Relaxed structures: C8H8ClNO6

Hydrostatic pressure was applied to C8H8ClNO6. The atoms and the lattice relaxed at each pressure.

C8H8ClNO6 (P-1), relaxed in HSE06+D3 (VASP):
{"group": "P-1", "cell": {"a": 4.985, "b": 8.401, "c": 12.346, "alpha": 106.8, "beta": 98.92, "gamma": 95.47}, "sites": [["C", "2i", 0.0038, 0.4848, 0.17], ["C", "2i", 0.1113, 0.1709, 0.4381], ["C", "2i", 0.1913, 0.5766, 0.2669], ["C", "2i", 0.2102, 0.243, 0.1622], ["C", "2i", 0.3533, 0.2469, 0.5307], ["C", "2i", 0.3821, 0.4098, 0.5901], ["C", "2i", 0.3995, 0.5001, 0.3123], ["C", "2i", 0.4041, 0.3296, 0.2584], ["Cl", "2i", 0.4397, 0.1585, 0.8764], ["H", "2i", 0.05, 0.0384, 0.6746], ["H", "2i", 0.1119, 0.7427, 0.9551], ["H", "2i", 0.1574, 0.4631, 0.8715], ["H", "2i", 0.1787, 0.7081, 0.3042], ["H", "2i", 0.2042, 0.1119, 0.1161], ["H", "2i", 0.2283, 0.4833, 0.5666], ["H", "2i", 0.4386, 0.7345, 0.7091], ["H", "2i", 0.498, 0.1649, 0.5478], ["N", "2i", 0.0187, 0.3222, 0.1209], ["O", "2i", 0.0754, 0.7546, 0.5867], ["O", "2i", 0.1182, 0.0099, 0.3844], ["O", "2i", 0.2704, 0.8487, 0.1106], ["O", "2i", 0.3008, 0.0126, 0.891], ["O", "2i", 0.3398, 0.1666, 0.7627], ["O", "2i", 0.3981, 0.307, 0.9598]]}

C8H8ClNO6 (P-1), relaxed in rVV10 (our DFT code):
{"group": "P-1", "cell": {"a": 4.947, "b": 8.358, "c": 12.24, "alpha": 106.09, "beta": 97.94, "gamma": 95.68}, "sites": [["C", "2i", 0.0012, 0.5126, 0.828], ["C", "2i", 0.112, 0.1698, 0.438], ["C", "2i", 0.1879, 0.578, 0.2689], ["C", "2i", 0.2093, 0.2418, 0.1627], ["C", "2i", 0.3545, 0.2464, 0.5298], ["C", "2i", 0.3824, 0.4109, 0.5893], ["C", "2i", 0.3986, 0.4995, 0.3138], ["C", "2i", 0.4036, 0.3277, 0.2592], ["Cl", "2i", 0.4457, 0.1598, 0.8763], ["H", "2i", 0.0467, 0.0408, 0.6755], ["H", "2i", 0.1153, 0.741, 0.9549], ["H", "2i", 0.1636, 0.4591, 0.8693], ["H", "2i", 0.1753, 0.7103, 0.3069], ["H", "2i", 0.2037, 0.1102, 0.1161], ["H", "2i", 0.2264, 0.4853, 0.5662], ["H", "2i", 0.4377, 0.7377, 0.7087], ["H", "2i", 0.4977, 0.8358, 0.4532], ["N", "2i", 0.0147, 0.3231, 0.1219], ["O", "2i", 0.0803, 0.7567, 0.5869], ["O", "2i", 0.1242, 0.0067, 0.3836], ["O", "2i", 0.2538, 0.8498, 0.1137], ["O", "2i", 0.3001, 0.0081, 0.8914], ["O", "2i", 0.3411, 0.1734, 0.7598], ["O", "2i", 0.4068, 0.3122, 0.9645]]}

C8H8ClNO6 (P-1), relaxed in r2SCAN+D3(BJ) (our DFT code):
{"group": "P-1", "cell": {"a": 4.927, "b": 8.34, "c": 12.194, "alpha": 105.9, "beta": 98.22, "gamma": 96.09}, "sites": [["C", "2i", 0.0028, 0.513, 0.8284], ["C", "2i", 0.1114, 0.1695, 0.4379], ["C", "2i", 0.1869, 0.5779, 0.2685], ["C", "2i", 0.2079, 0.244, 0.1623], ["C", "2i", 0.354, 0.2462, 0.5305], ["C", "2i", 0.3826, 0.4099, 0.5894], ["C", "2i", 0.3977, 0.5005, 0.3134], ["C", "2i", 0.4029, 0.3298, 0.2588], ["Cl", "2i", 0.4475, 0.1576, 0.8761], ["H", "2i", 0.0461, 0.0388, 0.6756], ["H", "2i", 0.1184, 0.7402, 0.9541], ["H", "2i", 0.1663, 0.4607, 0.8694], ["H", "2i", 0.1741, 0.7093, 0.3063], ["H", "2i", 0.2022, 0.1133, 0.1154], ["H", "2i", 0.2274, 0.4835, 0.5656], ["H", "2i", 0.4382, 0.7347, 0.7091], ["H", "2i", 0.4994, 0.8354, 0.4519], ["N", "2i", 0.0132, 0.3241, 0.1218], ["O", "2i", 0.0791, 0.7577, 0.5871], ["O", "2i", 0.1229, 0.0086, 0.3838], ["O", "2i", 0.2571, 0.8519, 0.1158], ["O", "2i", 0.3037, 0.007, 0.8902], ["O", "2i", 0.3392, 0.1739, 0.7627], ["O", "2i", 0.4136, 0.3058, 0.9649]]}

C8H8ClNO6 (P-1), at 2 GPa, relaxed in HSE06+D3 (VASP):
{"group": "P-1", "cell": {"a": 4.756, "b": 8.144, "c": 11.898, "alpha": 105.41, "beta": 96.08, "gamma": 96.89}, "sites": [["C", "2i", 0.006, 0.5095, 0.8276], ["C", "2i", 0.1117, 0.1679, 0.4361], ["C", "2i", 0.1802, 0.5788, 0.2719], ["C", "2i", 0.2122, 0.2436, 0.1573], ["C", "2i", 0.3567, 0.2455, 0.5287], ["C", "2i", 0.383, 0.4117, 0.5879], ["C", "2i", 0.3956, 0.4986, 0.314], ["C", "2i", 0.4061, 0.3269, 0.2557], ["Cl", "2i", 0.4573, 0.1571, 0.8727], ["H", "2i", 0.0462, 0.0436, 0.6786], ["H", "2i", 0.1119, 0.7353, 0.9591], ["H", "2i", 0.1625, 0.7108, 0.3139], ["H", "2i", 0.171, 0.4542, 0.8677], ["H", "2i", 0.2092, 0.1121, 0.1074], ["H", "2i", 0.2248, 0.4871, 0.5648], ["H", "2i", 0.4321, 0.7402, 0.7137], ["H", "2i", 0.494, 0.8378, 0.454], ["N", "2i", 0.0161, 0.3271, 0.1185], ["O", "2i", 0.0842, 0.7578, 0.5877], ["O", "2i", 0.1258, 0.0054, 0.3807], ["O", "2i", 0.2429, 0.8541, 0.121], ["O", "2i", 0.3075, 0.0104, 0.8951], ["O", "2i", 0.3506, 0.1647, 0.757], ["O", "2i", 0.4243, 0.312, 0.9573]]}

C8H8ClNO6 (P-1), at 2 GPa, relaxed in rVV10 (our DFT code):
{"group": "P-1", "cell": {"a": 4.741, "b": 8.15, "c": 11.825, "alpha": 105.21, "beta": 95.13, "gamma": 96.81}, "sites": [["C", "2i", 0.0109, 0.5086, 0.8253], ["C", "2i", 0.1119, 0.1668, 0.4363], ["C", "2i", 0.1771, 0.5793, 0.274], ["C", "2i", 0.2099, 0.2413, 0.159], ["C", "2i", 0.3574, 0.2448, 0.5278], ["C", "2i", 0.3837, 0.4125, 0.5871], ["C", "2i", 0.3942, 0.4978, 0.3159], ["C", "2i", 0.4044, 0.3246, 0.2572], ["Cl", "2i", 0.4631, 0.1592, 0.8729], ["H", "2i", 0.0434, 0.0455, 0.6797], ["H", "2i", 0.1166, 0.736, 0.9579], ["H", "2i", 0.1602, 0.7123, 0.3163], ["H", "2i", 0.1766, 0.4527, 0.8653], ["H", "2i", 0.2073, 0.1092, 0.1087], ["H", "2i", 0.2235, 0.4884, 0.5646], ["H", "2i", 0.4328, 0.7434, 0.7126], ["H", "2i", 0.4905, 0.8386, 0.4553], ["N", "2i", 0.0112, 0.3261, 0.1204], ["O", "2i", 0.0884, 0.7595, 0.5873], ["O", "2i", 0.1304, 0.0022, 0.3798], ["O", "2i", 0.2269, 0.8527, 0.1229], ["O", "2i", 0.3087, 0.007, 0.8955], ["O", "2i", 0.3531, 0.1708, 0.7543], ["O", "2i", 0.4292, 0.3176, 0.9621]]}

C8H8ClNO6 (P-1), at 2 GPa, relaxed in r2SCAN+D3(BJ) (our DFT code):
{"group": "P-1", "cell": {"a": 4.704, "b": 8.087, "c": 11.813, "alpha": 104.57, "beta": 95.47, "gamma": 97.53}, "sites": [["C", "2i", 0.013, 0.5061, 0.8257], ["C", "2i", 0.1119, 0.167, 0.436], ["C", "2i", 0.1743, 0.5803, 0.2741], ["C", "2i", 0.2109, 0.2462, 0.1563], ["C", "2i", 0.3575, 0.2448, 0.5286], ["C", "2i", 0.3848, 0.412, 0.5872], ["C", "2i", 0.3925, 0.4991, 0.3151], ["C", "2i", 0.4045, 0.3277, 0.2553], ["Cl", "2i", 0.4676, 0.1548, 0.8716], ["H", "2i", 0.042, 0.043, 0.6798], ["H", "2i", 0.1189, 0.73, 0.9584], ["H", "2i", 0.1557, 0.7118, 0.3173], ["H", "2i", 0.1804, 0.4505, 0.865], ["H", "2i", 0.2095, 0.1159, 0.1047], ["H", "2i", 0.2258, 0.4877, 0.5639], ["H", "2i", 0.4323, 0.7401, 0.7149], ["H", "2i", 0.4922, 0.8385, 0.4535], ["N", "2i", 0.0117, 0.331, 0.1187], ["O", "2i", 0.0869, 0.7598, 0.5881], ["O", "2i", 0.1299, 0.0045, 0.3802], ["O", "2i", 0.2272, 0.858, 0.1263], ["O", "2i", 0.3122, 0.0034, 0.8938], ["O", "2i", 0.353, 0.1698, 0.7567], ["O", "2i", 0.4416, 0.3099, 0.9606]]}

C8H8ClNO6 (P-1), at 4 GPa, relaxed in HSE06+D3 (VASP):
{"group": "P-1", "cell": {"a": 4.627, "b": 7.967, "c": 11.672, "alpha": 104.28, "beta": 94.82, "gamma": 97.84}, "sites": [["C", "2i", 0.0126, 0.5058, 0.8266], ["C", "2i", 0.1118, 0.1656, 0.4351], ["C", "2i", 0.1726, 0.5794, 0.2749], ["C", "2i", 0.2141, 0.2447, 0.1539], ["C", "2i", 0.3583, 0.2446, 0.5282], ["C", "2i", 0.3832, 0.4132, 0.5864], ["C", "2i", 0.393, 0.4971, 0.315], ["C", "2i", 0.4076, 0.325, 0.2539], ["Cl", "2i", 0.4681, 0.1554, 0.8706], ["H", "2i", 0.0425, 0.0472, 0.6811], ["H", "2i", 0.1128, 0.7292, 0.9621], ["H", "2i", 0.1514, 0.7114, 0.32], ["H", "2i", 0.1806, 0.4486, 0.8659], ["H", "2i", 0.2134, 0.1134, 0.1014], ["H", "2i", 0.2222, 0.4896, 0.5631], ["H", "2i", 0.4278, 0.7441, 0.7164], ["H", "2i", 0.4896, 0.8394, 0.4535], ["N", "2i", 0.015, 0.3312, 0.1164], ["O", "2i", 0.0901, 0.7606, 0.5889], ["O", "2i", 0.1312, 0.0022, 0.3789], ["O", "2i", 0.2261, 0.8577, 0.1265], ["O", "2i", 0.3109, 0.0071, 0.8971], ["O", "2i", 0.3563, 0.1641, 0.7544], ["O", "2i", 0.4417, 0.3138, 0.9555]]}

C8H8ClNO6 (P-1), at 4 GPa, relaxed in rVV10 (our DFT code):
{"group": "P-1", "cell": {"a": 4.628, "b": 7.94, "c": 11.681, "alpha": 103.76, "beta": 94.22, "gamma": 98.17}, "sites": [["C", "2i", 0.0158, 0.5029, 0.8249], ["C", "2i", 0.1137, 0.1659, 0.435], ["C", "2i", 0.1682, 0.5796, 0.2773], ["C", "2i", 0.2172, 0.2458, 0.1513], ["C", "2i", 0.3604, 0.2452, 0.5271], ["C", "2i", 0.3851, 0.4151, 0.5862], ["C", "2i", 0.3913, 0.4958, 0.3158], ["C", "2i", 0.4083, 0.3239, 0.2523], ["Cl", "2i", 0.4764, 0.1548, 0.8692], ["H", "2i", 0.0391, 0.0479, 0.6819], ["H", "2i", 0.1111, 0.7239, 0.9641], ["H", "2i", 0.1452, 0.7109, 0.3244], ["H", "2i", 0.185, 0.4444, 0.8632], ["H", "2i", 0.2192, 0.1157, 0.0966], ["H", "2i", 0.2217, 0.492, 0.564], ["H", "2i", 0.426, 0.7466, 0.7192], ["H", "2i", 0.4851, 0.8391, 0.4556], ["N", "2i", 0.0158, 0.3344, 0.1151], ["O", "2i", 0.0912, 0.7607, 0.5895], ["O", "2i", 0.1361, 0.0002, 0.3785], ["O", "2i", 0.2089, 0.8599, 0.1294], ["O", "2i", 0.3114, 0.0012, 0.8969], ["O", "2i", 0.3614, 0.1667, 0.7505], ["O", "2i", 0.4531, 0.3184, 0.957]]}

C8H8ClNO6 (P-1), at 4 GPa, relaxed in r2SCAN+D3(BJ) (our DFT code):
{"group": "P-1", "cell": {"a": 4.595, "b": 7.901, "c": 11.619, "alpha": 103.54, "beta": 94.3, "gamma": 98.45}, "sites": [["C", "2i", 0.0169, 0.5013, 0.8246], ["C", "2i", 0.1116, 0.1655, 0.4351], ["C", "2i", 0.1683, 0.5812, 0.2773], ["C", "2i", 0.2144, 0.2481, 0.1517], ["C", "2i", 0.3584, 0.2444, 0.5279], ["C", "2i", 0.3846, 0.4141, 0.5861], ["C", "2i", 0.3907, 0.4972, 0.3158], ["C", "2i", 0.4065, 0.3256, 0.2526], ["Cl", "2i", 0.4781, 0.1524, 0.8693], ["H", "2i", 0.039, 0.0458, 0.6822], ["H", "2i", 0.1166, 0.7215, 0.9621], ["H", "2i", 0.1462, 0.7122, 0.3242], ["H", "2i", 0.1867, 0.4432, 0.8626], ["H", "2i", 0.2152, 0.1184, 0.097], ["H", "2i", 0.2228, 0.4911, 0.5631], ["H", "2i", 0.4281, 0.7446, 0.7189], ["H", "2i", 0.4889, 0.84, 0.4539], ["N", "2i", 0.0136, 0.3366, 0.1159], ["O", "2i", 0.0922, 0.7614, 0.5891], ["O", "2i", 0.1341, 0.0018, 0.3785], ["O", "2i", 0.2114, 0.8621, 0.1307], ["O", "2i", 0.315, 0.0002, 0.8967], ["O", "2i", 0.3608, 0.1656, 0.753], ["O", "2i", 0.4575, 0.3129, 0.9568]]}

C8H8ClNO6 (P-1), at 6 GPa, relaxed in HSE06+D3 (VASP):
{"group": "P-1", "cell": {"a": 4.549, "b": 7.803, "c": 11.532, "alpha": 103.2, "beta": 94.14, "gamma": 98.78}, "sites": [["C", "2i", 0.0166, 0.5006, 0.825], ["C", "2i", 0.1099, 0.1645, 0.4343], ["C", "2i", 0.1672, 0.5804, 0.2782], ["C", "2i", 0.2163, 0.2478, 0.1495], ["C", "2i", 0.3573, 0.2446, 0.5277], ["C", "2i", 0.3825, 0.4154, 0.5854], ["C", "2i", 0.3914, 0.4955, 0.3157], ["C", "2i", 0.4086, 0.3239, 0.2512], ["Cl", "2i", 0.4777, 0.1522, 0.8686], ["H", "2i", 0.0415, 0.0492, 0.6832], ["H", "2i", 0.1126, 0.7194, 0.9652], ["H", "2i", 0.1434, 0.7114, 0.3268], ["H", "2i", 0.1866, 0.4409, 0.863], ["H", "2i", 0.2175, 0.1177, 0.0938], ["H", "2i", 0.2202, 0.4933, 0.5622], ["H", "2i", 0.4253, 0.7476, 0.7203], ["H", "2i", 0.4895, 0.8405, 0.4534], ["N", "2i", 0.0161, 0.3378, 0.1139], ["O", "2i", 0.0963, 0.7621, 0.59], ["O", "2i", 0.1333, 0.0005, 0.3776], ["O", "2i", 0.213, 0.8623, 0.1301], ["O", "2i", 0.3134, 0.002, 0.8981], ["O", "2i", 0.3633, 0.1617, 0.752], ["O", "2i", 0.4571, 0.3141, 0.9529]]}

C8H8ClNO6 (P-1), at 6 GPa, relaxed in rVV10 (our DFT code):
{"group": "P-1", "cell": {"a": 4.545, "b": 7.793, "c": 11.581, "alpha": 102.9, "beta": 93.6, "gamma": 99.01}, "sites": [["C", "2i", 0.0191, 0.5002, 0.8246], ["C", "2i", 0.1138, 0.1645, 0.4346], ["C", "2i", 0.1629, 0.5789, 0.2792], ["C", "2i", 0.2212, 0.2472, 0.1475], ["C", "2i", 0.3609, 0.2449, 0.5274], ["C", "2i", 0.385, 0.4171, 0.5857], ["C", "2i", 0.3897, 0.4936, 0.3161], ["C", "2i", 0.4101, 0.3218, 0.2502], ["Cl", "2i", 0.4835, 0.1529, 0.8675], ["H", "2i", 0.0345, 0.0499, 0.684], ["H", "2i", 0.1075, 0.7172, 0.9676], ["H", "2i", 0.1366, 0.7094, 0.329], ["H", "2i", 0.1903, 0.4403, 0.8621], ["H", "2i", 0.2197, 0.4946, 0.5631], ["H", "2i", 0.2257, 0.1181, 0.0905], ["H", "2i", 0.4225, 0.7503, 0.722], ["H", "2i", 0.4831, 0.8402, 0.4546], ["N", "2i", 0.0186, 0.3385, 0.1124], ["O", "2i", 0.0952, 0.7626, 0.5904], ["O", "2i", 0.1409, 0.9983, 0.3775], ["O", "2i", 0.1976, 0.8629, 0.1323], ["O", "2i", 0.3121, 0.998, 0.8985], ["O", "2i", 0.3658, 0.1642, 0.7485], ["O", "2i", 0.4659, 0.3205, 0.9541]]}

C8H8ClNO6 (P-1), at 6 GPa, relaxed in r2SCAN+D3(BJ) (our DFT code):
{"group": "P-1", "cell": {"a": 4.522, "b": 7.757, "c": 11.484, "alpha": 102.75, "beta": 93.61, "gamma": 99.15}, "sites": [["C", "2i", 0.0192, 0.4986, 0.8238], ["C", "2i", 0.1109, 0.1639, 0.4346], ["C", "2i", 0.1646, 0.5808, 0.2796], ["C", "2i", 0.2176, 0.2487, 0.1485], ["C", "2i", 0.3581, 0.244, 0.5277], ["C", "2i", 0.3834, 0.416, 0.5854], ["C", "2i", 0.3902, 0.495, 0.3163], ["C", "2i", 0.4086, 0.3232, 0.2508], ["Cl", "2i", 0.484, 0.1512, 0.8681], ["H", "2i", 0.0361, 0.0484, 0.6841], ["H", "2i", 0.1137, 0.7158, 0.9651], ["H", "2i", 0.1402, 0.7115, 0.329], ["H", "2i", 0.1905, 0.4388, 0.8611], ["H", "2i", 0.2196, 0.4937, 0.5622], ["H", "2i", 0.22, 0.1195, 0.0916], ["H", "2i", 0.4245, 0.7488, 0.7215], ["H", "2i", 0.4875, 0.8412, 0.4536], ["N", "2i", 0.0159, 0.3401, 0.1137], ["O", "2i", 0.097, 0.7635, 0.5899], ["O", "2i", 0.1377, 0.9996, 0.3773], ["O", "2i", 0.2015, 0.8641, 0.1328], ["O", "2i", 0.3153, 0.9977, 0.8987], ["O", "2i", 0.3654, 0.1633, 0.7508], ["O", "2i", 0.467, 0.3156, 0.9544]]}
